Relaxed structures: AgInS2

In AgInS2, one Ag atom in 10 was replaced by Si, Zr or Ta. All runs used one cell of 40 atoms, in which the atoms and the lattice relaxed.

Si substituting for Ag in AgInS2 (I-42d), 1 in 10, relaxed in r2SCAN:
{"group": "C2", "cell": {"a": 18.59, "b": 11.213, "c": 12.984, "beta": 133.49}, "sites": [["Ag", "2a", 0, 0.4006, 0], ["Ag", "4c", 0.0993, 0.8882, 0.788], ["Ag", "4c", 0.1063, 0.147, 0.3133], ["Ag", "4c", 0.1972, 0.4207, 0.6011], ["Ag", "4c", 0.2011, 0.6496, 0.1052], ["In", "2a", 0, 0.8921, 0], ["In", "2b", 0, 0.1468, 0.5], ["In", "4c", 0.1017, 0.6567, 0.3072], ["In", "4c", 0.1061, 0.4088, 0.7957], ["In", "4c", 0.1757, 0.1464, 0.0649], ["In", "4c", 0.2041, 0.8978, 0.6068], ["S", "4c", 0.0375, 0.5477, 0.4072], ["S", "4c", 0.0419, 0.2835, 0.8777], ["S", "4c", 0.0475, 0.7677, 0.8971], ["S", "4c", 0.0529, 0.0126, 0.4097], ["S", "4c", 0.1408, 0.0234, 0.1852], ["S", "4c", 0.1458, 0.2716, 0.6914], ["S", "4c", 0.1493, 0.5225, 0.2097], ["S", "4c", 0.1745, 0.7543, 0.7236], ["S", "4c", 0.2457, 0.0189, 0.9946], ["S", "4c", 0.248, 0.7808, 0.4944], ["Si", "2b", 0, 0.6925, 0.5]]}

Si substituting for Ag in AgInS2 (I-42d), 1 in 10, relaxed in PBEsol:
{"group": "C2", "cell": {"a": 18.303, "b": 11.176, "c": 12.803, "beta": 133.54}, "sites": [["Ag", "2a", 0, 0.4006, 0], ["Ag", "4c", 0.0974, 0.8854, 0.7841], ["Ag", "4c", 0.1068, 0.147, 0.3145], ["Ag", "4c", 0.1955, 0.4224, 0.6008], ["Ag", "4c", 0.202, 0.6493, 0.105], ["In", "2a", 0, 0.892, 0], ["In", "2b", 0, 0.1476, 0.5], ["In", "4c", 0.1024, 0.657, 0.3068], ["In", "4c", 0.1059, 0.4099, 0.7962], ["In", "4c", 0.1735, 0.1452, 0.0614], ["In", "4c", 0.2041, 0.897, 0.6065], ["S", "4c", 0.0379, 0.2841, 0.875], ["S", "4c", 0.0394, 0.5482, 0.4097], ["S", "4c", 0.0506, 0.7674, 0.8992], ["S", "4c", 0.0516, 0.0128, 0.4058], ["S", "4c", 0.1422, 0.0238, 0.1895], ["S", "4c", 0.1485, 0.5227, 0.205], ["S", "4c", 0.1485, 0.2724, 0.6935], ["S", "4c", 0.1731, 0.752, 0.7232], ["S", "4c", 0.2426, 0.0169, 0.9879], ["S", "4c", 0.2487, 0.2822, 0.5052], ["Si", "2b", 0, 0.6964, 0.5]]}

Zr substituting for Ag in AgInS2 (I-42d), 1 in 10, spin-polarized, relaxed in r2SCAN:
{"group": "I-4", "cell": {"a": 13.189, "c": 11.498}, "sites": [["Ag", "2c", 0, 0.5, 0.25], ["Ag", "8g", 0.0998, 0.1971, 0.7534], ["Ag", "8g", 0.1, 0.7006, 0.5016], ["In", "2b", 0, 0, 0.5], ["In", "2d", 0, 0.5, 0.75], ["In", "8g", 0.1022, 0.6961, 0.9938], ["In", "8g", 0.1029, 0.2023, 0.2547], ["S", "8g", 0.0442, 0.8451, 0.1201], ["S", "8g", 0.0467, 0.3521, 0.8736], ["S", "8g", 0.0509, 0.8546, 0.6255], ["S", "8g", 0.0536, 0.3496, 0.3764], ["S", "8g", 0.2486, 0.751, 0.8725], ["Zr", "2a", 0, 0, 0]]}

Zr substituting for Ag in AgInS2 (I-42d), 1 in 10, spin-polarized, relaxed in PBEsol:
{"group": "I-4", "cell": {"a": 12.99, "c": 11.495}, "sites": [["Ag", "2c", 0, 0.5, 0.25], ["Ag", "8g", 0.0991, 0.1957, 0.7554], ["Ag", "8g", 0.1005, 0.7011, 0.5015], ["In", "2b", 0, 0, 0.5], ["In", "2d", 0, 0.5, 0.75], ["In", "8g", 0.103, 0.6947, 0.9924], ["In", "8g", 0.1036, 0.2025, 0.2555], ["S", "8g", 0.0452, 0.8475, 0.1191], ["S", "8g", 0.049, 0.8518, 0.6255], ["S", "8g", 0.0499, 0.3512, 0.3765], ["S", "8g", 0.05, 0.3509, 0.8735], ["S", "8g", 0.2476, 0.7513, 0.3712], ["Zr", "2a", 0, 0, 0]]}

Ta substituting for Ag in AgInS2 (I-42d), 1 in 10, spin-polarized, relaxed in r2SCAN:
{"group": "I-4", "cell": {"a": 13.135, "c": 11.545}, "sites": [["Ag", "2c", 0, 0.5, 0.25], ["Ag", "8g", 0.0987, 0.6987, 0.4992], ["Ag", "8g", 0.101, 0.1992, 0.7536], ["In", "2b", 0, 0, 0.5], ["In", "2d", 0, 0.5, 0.75], ["In", "8g", 0.1025, 0.6983, 0.9957], ["In", "8g", 0.1027, 0.1982, 0.2546], ["S", "8g", 0.0427, 0.8569, 0.1154], ["S", "8g", 0.0465, 0.3525, 0.8747], ["S", "8g", 0.0487, 0.853, 0.6238], ["S", "8g", 0.055, 0.3479, 0.3733], ["S", "8g", 0.2479, 0.249, 0.1287], ["Ta", "2a", 0, 0, 0]]}

Ta substituting for Ag in AgInS2 (I-42d), 1 in 10, spin-polarized, relaxed in PBEsol:
{"group": "I-4", "cell": {"a": 12.938, "c": 11.537}, "sites": [["Ag", "2c", 0, 0.5, 0.25], ["Ag", "8g", 0.0992, 0.6993, 0.5002], ["Ag", "8g", 0.1002, 0.1976, 0.7543], ["In", "2b", 0, 0, 0.5], ["In", "2d", 0, 0.5, 0.75], ["In", "8g", 0.1018, 0.1998, 0.2556], ["In", "8g", 0.1035, 0.6977, 0.9934], ["S", "8g", 0.0449, 0.8581, 0.1148], ["S", "8g", 0.0476, 0.8506, 0.6241], ["S", "8g", 0.0495, 0.3509, 0.8739], ["S", "8g", 0.0516, 0.3508, 0.3752], ["S", "8g", 0.2468, 0.7494, 0.37], ["Ta", "2a", 0, 0, 0]]}
